Relaxed structures: Mg2Zn3Ga4

In Mg2Zn3Ga4, one Ga atom in 16 was replaced by Cu, Cd or In. All runs used one cell of 36 atoms, in which the atoms and the lattice relaxed.

Mg2Zn3Ga4 (Fmmm), relaxed in PBEsol:
{"group": "Fmmm", "cell": {"a": 5.108, "b": 8.627, "c": 13.952}, "sites": [["Ga", "16m", 0, 0.1616, 0.1739], ["Mg", "8i", 0, 0, 0.3817], ["Zn", "4a", 0, 0, 0], ["Zn", "8e", 0.25, 0.25, 0]]}

Mg2Zn3Ga4 (Fmmm), relaxed in HSE06:
{"group": "Fmmm", "cell": {"a": 5.189, "b": 8.747, "c": 14.163}, "sites": [["Ga", "16m", 0, 0.1617, 0.1743], ["Mg", "8i", 0, 0, 0.3816], ["Zn", "4a", 0, 0, 0], ["Zn", "8e", 0.25, 0.25, 0]]}

Mg2Zn3Ga4 (Fmmm), relaxed in HSE12s:
{"group": "Fmmm", "cell": {"a": 5.223, "b": 8.766, "c": 14.124}, "sites": [["Ga", "16m", 0, 0.1618, 0.1744], ["Mg", "8i", 0, 0, 0.3806], ["Zn", "4a", 0, 0, 0], ["Zn", "8e", 0.25, 0.25, 0]]}

Cu substituting for Ga in Mg2Zn3Ga4 (Fmmm), 1 in 16, relaxed in r2SCAN:
36
Lattice="0 -8.5585 0.031 -5.1552 -4.3025 6.9175 -5.1552 4.3025 -6.9175" pbc="T T T"
Zn -5.176 -4.259 -6.833
Mg -5.14 0.037 -5.259
Ga -5.185 -2.87 -4.475
Ga -4.971 -5.675 -4.441
Ga -2.578 -5.716 -2.564
Ga -7.733 -5.673 -2.358
Ga -7.733 -2.906 -2.392
Ga -2.578 -2.875 -2.439
Ga -5.206 1.359 -2.389
Ga -5.132 -1.384 -2.35
Mg -2.578 0.023 -1.65
Mg -5.156 -4.29 -1.621
Mg -7.733 -0.017 -1.614
Zn -2.578 -4.297 -0.129
Zn -9.02 -6.421 0.043
Zn -6.446 -6.421 0.043
Zn -3.862 -6.42 -0.001
Zn -1.293 -6.42 -0.001
Zn -3.862 -2.153 0.035
Zn -1.293 -2.153 0.035
Zn -9.021 -2.138 0.017
Zn -6.445 -2.138 0.017
Zn -5.134 -8.561 0.084
Zn -7.733 -4.273 0.093
Mg -2.578 -8.603 1.702
Mg -7.733 -8.511 1.666
Mg -5.171 -4.266 1.658
Cu -7.733 -2.815 2.211
Ga -5.125 -7.172 2.442
Ga -2.578 -5.673 2.386
Ga -2.578 -2.934 2.408
Ga -5.339 -9.977 2.476
Ga -7.733 -5.493 2.477
Ga -5.104 -2.944 4.529
Ga -5.178 -5.687 4.568
Mg -5.154 -8.592 5.296

Cu substituting for Ga in Mg2Zn3Ga4 (Fmmm), 1 in 16, relaxed in PBEsol:
36
Lattice="0 -8.5714 0.0281 -5.1149 -4.3066 6.9206 -5.1149 4.3066 -6.9206" pbc="T T T"
Zn -5.131 -4.266 -6.854
Mg -5.1 0.039 -5.253
Ga -4.968 -5.678 -4.452
Ga -5.13 -2.892 -4.476
Ga -2.557 -5.736 -2.573
Ga -2.557 -2.909 -2.465
Ga -7.672 -5.67 -2.365
Ga -7.672 -2.914 -2.382
Ga -5.107 -1.383 -2.366
Ga -5.159 1.36 -2.398
Mg -2.557 0.02 -1.651
Mg -5.115 -4.298 -1.622
Mg -7.672 -0.013 -1.619
Zn -2.557 -4.302 -0.12
Zn -3.833 -6.429 -0.004
Zn -1.282 -6.429 -0.004
Zn -3.831 -2.156 0.019
Zn -1.284 -2.156 0.019
Zn -8.952 -2.143 0.027
Zn -6.393 -2.143 0.027
Zn -5.098 -8.572 0.066
Zn -8.949 -6.428 0.055
Zn -6.396 -6.428 0.055
Zn -7.672 -4.281 0.1
Mg -2.557 -8.611 1.702
Mg -7.672 -8.537 1.662
Mg -5.13 -4.268 1.668
Cu -7.672 -2.821 2.214
Ga -5.1 -7.198 2.445
Ga -2.557 -5.677 2.404
Ga -2.557 -2.935 2.411
Ga -5.262 -9.985 2.469
Ga -7.672 -5.472 2.503
Ga -5.071 -2.947 4.523
Ga -5.123 -5.69 4.555
Mg -5.115 -8.605 5.298

Cu substituting for Ga in Mg2Zn3Ga4 (Fmmm), 1 in 16, relaxed in HSE06:
36
Lattice="0 -8.6759 0.0204 -5.2003 -4.3525 7.0285 -5.2003 4.3525 -7.0285" pbc="T T T"
Mg -5.186 0.03 -5.338
Ga -5.223 -2.925 -4.553
Ga -5.07 -5.731 -4.523
Ga -2.6 -5.785 -2.613
Ga -2.6 -2.943 -2.491
Ga -5.24 1.376 -2.451
Ga -7.8 -5.734 -2.425
Ga -7.8 -2.948 -2.421
Ga -5.197 -1.407 -2.41
Mg -2.6 0.018 -1.699
Mg -5.206 -4.346 -1.645
Mg -7.8 -0.014 -1.644
Zn -2.6 -4.354 -0.113
Zn -5.184 -8.678 0.043
Zn -0.017 -8.678 0.043
Zn -9.097 -6.509 0.033
Zn -6.504 -6.509 0.033
Zn -3.897 -6.508 -0.018
Zn -1.304 -6.508 -0.018
Zn -9.099 -2.168 0.042
Zn -6.502 -2.168 0.042
Zn -3.897 -2.181 0.021
Zn -1.304 -2.181 0.021
Zn -7.8 -4.334 0.118
Mg -2.6 -8.704 1.707
Mg -7.8 -8.645 1.685
Mg -5.214 -4.323 1.69
Cu -7.8 -2.879 2.289
Ga -2.6 -5.751 2.439
Ga -5.331 -10.083 2.505
Ga -5.178 -7.277 2.475
Ga -7.8 -5.588 2.531
Ga -2.6 -2.972 2.453
Ga -5.204 -5.76 4.619
Ga -5.16 -2.977 4.577
Mg -5.194 -8.699 5.384

Cd substituting for Ga in Mg2Zn3Ga4 (Fmmm), 1 in 16, relaxed in r2SCAN:
36
Lattice="0 -8.5651 -0.0443 -5.169 -4.2489 7.0136 -5.169 4.2489 -7.0136" pbc="T T T"
Mg -5.201 -0.049 -5.395
Ga -5.232 -5.659 -4.632
Ga -5.142 -2.917 -4.622
Ga -7.764 -5.66 -2.486
Ga -5.195 -1.407 -2.457
Ga -5.121 1.401 -2.454
Ga -2.595 -5.581 -2.366
Ga -7.764 -2.905 -2.419
Ga -2.595 -2.861 -2.386
Mg -7.764 0.007 -1.684
Mg -5.182 -4.275 -1.645
Mg -2.595 -0.003 -1.582
Zn -9.054 -6.426 -0.073
Zn -6.473 -6.426 -0.073
Zn -5.187 0.004 -0.054
Zn -3.891 -6.418 -0.014
Zn -1.298 -6.418 -0.014
Zn -7.764 -4.289 0.036
Zn -9.056 -2.143 -0.028
Zn -6.471 -2.143 -0.028
Zn -3.892 -2.133 0.026
Zn -1.297 -2.133 0.026
Zn -2.595 -4.271 0.066
Mg -7.764 -8.578 1.556
Mg -2.595 -8.535 1.617
Mg -5.157 -4.298 1.618
Ga -5.126 -9.908 2.382
Ga -5.216 -7.166 2.392
Ga -7.764 -5.778 2.384
Ga -2.595 -5.683 2.445
Ga -2.595 -2.871 2.447
Cd -7.764 -2.949 2.552
Ga -5.163 -5.656 4.557
Ga -5.238 -2.848 4.56
Mg -5.176 -8.524 5.368
Zn -5.172 -4.245 6.96

Cd substituting for Ga in Mg2Zn3Ga4 (Fmmm), 1 in 16, relaxed in PBEsol:
36
Lattice="0 -8.5962 -0.0367 -5.1294 -4.2704 6.9961 -5.1294 4.2704 -6.9961" pbc="T T T"
Mg -5.162 -0.041 -5.374
Ga -5.191 -5.677 -4.594
Ga -5.129 -2.924 -4.588
Ga -7.704 -5.68 -2.475
Ga -2.575 -5.607 -2.398
Ga -7.704 -2.912 -2.422
Ga -2.575 -2.881 -2.397
Ga -5.147 -1.394 -2.444
Ga -5.115 1.39 -2.442
Mg -5.145 -4.29 -1.657
Mg -7.704 0.005 -1.664
Mg -2.575 -0.003 -1.606
Zn -8.985 -6.447 -0.045
Zn -6.423 -6.447 -0.045
Zn -3.86 -6.443 -0.033
Zn -1.289 -6.443 -0.033
Zn -7.704 -4.301 0.016
Zn -2.575 -4.29 0.04
Zn -8.988 -2.149 -0.021
Zn -6.42 -2.149 -0.021
Zn -3.861 -2.144 0.018
Zn -1.289 -2.144 0.018
Zn -5.148 0.004 -0.016
Mg -7.704 -8.605 1.604
Mg -2.575 -8.571 1.62
Mg -5.117 -4.312 1.622
Ga -5.088 -9.947 2.402
Ga -5.151 -7.195 2.408
Ga -7.704 -5.765 2.396
Ga -2.575 -5.699 2.428
Ga -2.575 -2.903 2.447
Cd -7.704 -2.96 2.522
Ga -5.132 -5.665 4.552
Ga -5.164 -2.881 4.554
Mg -5.135 -8.561 5.339
Zn -5.131 -4.267 6.98

Cd substituting for Ga in Mg2Zn3Ga4 (Fmmm), 1 in 16, relaxed in HSE06:
36
Lattice="0 -8.7049 -0.0382 -5.2133 -4.3236 7.1055 -5.2133 4.3236 -7.1055" pbc="T T T"
Mg -5.25 -0.046 -5.461
Ga -5.288 -5.747 -4.659
Ga -5.206 -2.96 -4.659
Ga -7.83 -5.746 -2.525
Ga -7.83 -2.949 -2.464
Ga -5.234 -1.414 -2.489
Ga -5.185 1.406 -2.488
Ga -2.617 -5.672 -2.433
Ga -2.617 -2.914 -2.435
Mg -5.227 -4.343 -1.68
Mg -7.83 0.004 -1.695
Mg -2.617 -0.005 -1.624
Zn -9.132 -6.53 -0.053
Zn -6.528 -6.53 -0.053
Zn -3.924 -6.525 -0.031
Zn -1.31 -6.525 -0.031
Zn -7.83 -4.359 0.024
Zn -2.617 -4.345 0.046
Zn -9.135 -2.178 -0.025
Zn -6.526 -2.178 -0.025
Zn -3.925 -2.171 0.021
Zn -1.309 -2.171 0.021
Zn -5.234 0.003 -0.022
Mg -7.83 -8.714 1.628
Mg -2.617 -8.676 1.642
Mg -5.197 -4.369 1.644
Ga -5.159 -10.07 2.446
Ga -5.241 -7.284 2.447
Ga -7.83 -5.845 2.437
Ga -2.617 -5.772 2.475
Ga -2.617 -2.933 2.487
Cd -7.83 -2.996 2.571
Ga -5.213 -5.738 4.617
Ga -5.262 -2.917 4.618
Mg -5.22 -8.666 5.426
Zn -5.213 -4.321 7.083

In substituting for Ga in Mg2Zn3Ga4 (Fmmm), 1 in 16, relaxed in r2SCAN:
36
Lattice="0 -8.5937 -0.0564 -5.1747 -4.2561 7.0235 -5.1747 4.2561 -7.0235" pbc="T T T"
Mg -5.193 -0.063 -5.439
Ga -5.236 -5.708 -4.647
Ga -5.115 -2.936 -4.625
Ga -7.762 -5.686 -2.514
Ga -7.762 -2.917 -2.483
Ga -5.161 -1.401 -2.482
Ga -2.587 -2.848 -2.412
Ga -5.12 1.4 -2.431
Ga -2.587 -5.605 -2.318
Mg -5.166 -4.29 -1.683
Mg -7.762 0 -1.713
Mg -2.587 0.002 -1.533
Zn -9.058 -6.451 -0.11
Zn -6.467 -6.451 -0.11
Zn -7.762 -4.309 -0.053
Zn -9.06 -2.157 -0.104
Zn -6.465 -2.157 -0.104
Zn -3.886 -6.445 0.011
Zn -1.289 -6.445 0.011
Zn -3.886 -2.141 0.024
Zn -1.289 -2.141 0.024
Zn -5.183 -0.003 -0.013
Zn -2.587 -4.282 0.058
Mg -7.762 -8.619 1.485
Mg -2.587 -8.562 1.629
Mg -5.157 -4.319 1.585
Ga -7.762 -5.835 2.319
Ga -5.114 -9.964 2.377
Ga -5.234 -7.193 2.398
Ga -2.587 -5.679 2.436
Ga -2.587 -2.885 2.448
In -7.762 -2.942 2.551
Ga -5.188 -5.657 4.542
Ga -5.229 -2.856 4.592
Mg -5.184 -8.546 5.34
Zn -5.166 -4.259 7.01

In substituting for Ga in Mg2Zn3Ga4 (Fmmm), 1 in 16, relaxed in PBEsol:
36
Lattice="0 -8.6515 -0.075 -5.1263 -4.2693 6.9851 -5.1263 4.2693 -6.9851" pbc="T T T"
Zn -5.118 -4.385 -7.048
Mg -5.15 -0.08 -5.41
Ga -5.19 -5.759 -4.633
Ga -5.094 -2.972 -4.596
Ga -7.689 -5.724 -2.527
Ga -7.689 -2.935 -2.478
Ga -5.112 -1.394 -2.476
Ga -2.563 -5.639 -2.375
Ga -2.563 -2.875 -2.419
Ga -5.095 1.397 -2.413
Mg -5.124 -4.318 -1.708
Mg -7.689 -0.003 -1.691
Mg -2.563 -0.002 -1.55
Zn -5.135 -8.655 -0.063
Zn -8.972 -6.495 -0.103
Zn -6.407 -6.495 -0.103
Zn -7.689 -4.335 -0.083
Zn -8.975 -2.167 -0.093
Zn -6.404 -2.167 -0.093
Zn -3.848 -6.489 -0.028
Zn -1.278 -6.489 -0.028
Zn -2.563 -4.315 0.013
Zn -3.849 -2.159 0.01
Zn -1.278 -2.159 0.01
Mg -7.689 -8.673 1.526
Mg -2.563 -8.618 1.608
Mg -5.103 -4.349 1.575
Ga -7.689 -5.85 2.306
Ga -5.063 -10.028 2.352
Ga -5.159 -7.241 2.39
Ga -2.563 -5.709 2.4
Ga -2.563 -2.924 2.434
In -7.689 -2.98 2.525
Ga -5.14 -5.664 4.509
Ga -5.157 -2.873 4.572
Mg -5.129 -8.588 5.277

In substituting for Ga in Mg2Zn3Ga4 (Fmmm), 1 in 16, relaxed in HSE06:
36
Lattice="0 -8.7687 -0.0686 -5.2086 -4.3333 7.094 -5.2086 4.3333 -7.094" pbc="T T T"
Mg -5.231 -0.075 -5.486
Ga -5.275 -5.828 -4.69
Ga -5.164 -3.007 -4.661
Ga -7.813 -5.8 -2.564
Ga -7.813 -2.975 -2.516
Ga -2.604 -2.922 -2.461
Ga -5.201 -1.42 -2.519
Ga -5.17 1.414 -2.464
Ga -2.604 -5.72 -2.399
Mg -5.203 -4.377 -1.728
Mg -7.813 -0.001 -1.716
Mg -2.604 -0.005 -1.579
Zn -9.116 -6.58 -0.099
Zn -6.509 -6.58 -0.099
Zn -7.813 -4.394 -0.076
Zn -9.119 -2.197 -0.09
Zn -6.507 -2.197 -0.09
Zn -3.91 -6.576 -0.019
Zn -1.299 -6.576 -0.019
Zn -2.604 -4.373 0.029
Zn -3.91 -2.188 0.01
Zn -1.298 -2.188 0.01
Zn -10.409 -0.002 0.001
Zn -5.217 -0.002 0.001
Mg -7.813 -8.785 1.551
Mg -2.604 -8.736 1.636
Mg -5.186 -4.408 1.608
Ga -5.142 -10.161 2.404
Ga -5.253 -7.34 2.433
Ga -7.813 -5.923 2.357
Ga -2.604 -5.789 2.454
Ga -2.604 -2.962 2.477
In -7.813 -3.009 2.565
Ga -5.216 -5.753 4.575
Ga -5.247 -2.919 4.63
Mg -5.214 -8.711 5.366

In substituting for Ga in Mg2Zn3Ga4 (Fmmm), 1 in 16, relaxed in HSE12s:
36
Lattice="0 -8.7999 -0.0689 -5.2299 -4.3484 7.086 -5.2299 4.3484 -7.086" pbc="T T T"
Mg -5.254 -0.074 -5.465
Ga -5.299 -5.848 -4.685
Ga -5.187 -3.017 -4.657
Ga -7.845 -5.822 -2.56
Ga -7.845 -2.987 -2.515
Ga -2.615 -2.938 -2.461
Ga -5.222 -1.426 -2.518
Ga -5.193 1.418 -2.463
Ga -2.615 -5.742 -2.399
Mg -5.225 -4.395 -1.737
Mg -7.845 -0.002 -1.724
Mg -2.615 -0.007 -1.59
Zn -9.154 -6.604 -0.096
Zn -6.536 -6.604 -0.096
Zn -7.845 -4.411 -0.077
Zn -9.157 -2.205 -0.087
Zn -6.533 -2.205 -0.087
Zn -3.926 -6.599 -0.018
Zn -1.304 -6.599 -0.018
Zn -2.615 -4.389 0.029
Zn -3.926 -2.196 0.005
Zn -1.304 -2.196 0.005
Zn -10.451 -0.002 -0.001
Zn -5.239 -0.002 -0.001
Mg -7.845 -8.813 1.565
Mg -2.615 -8.766 1.642
Mg -5.206 -4.423 1.621
Ga -5.161 -10.196 2.401
Ga -5.273 -7.366 2.429
Ga -7.845 -5.939 2.361
Ga -2.615 -5.81 2.453
Ga -2.615 -2.97 2.473
In -7.845 -3.016 2.558
Ga -5.237 -5.774 4.568
Ga -5.266 -2.93 4.623
Mg -5.235 -8.743 5.349
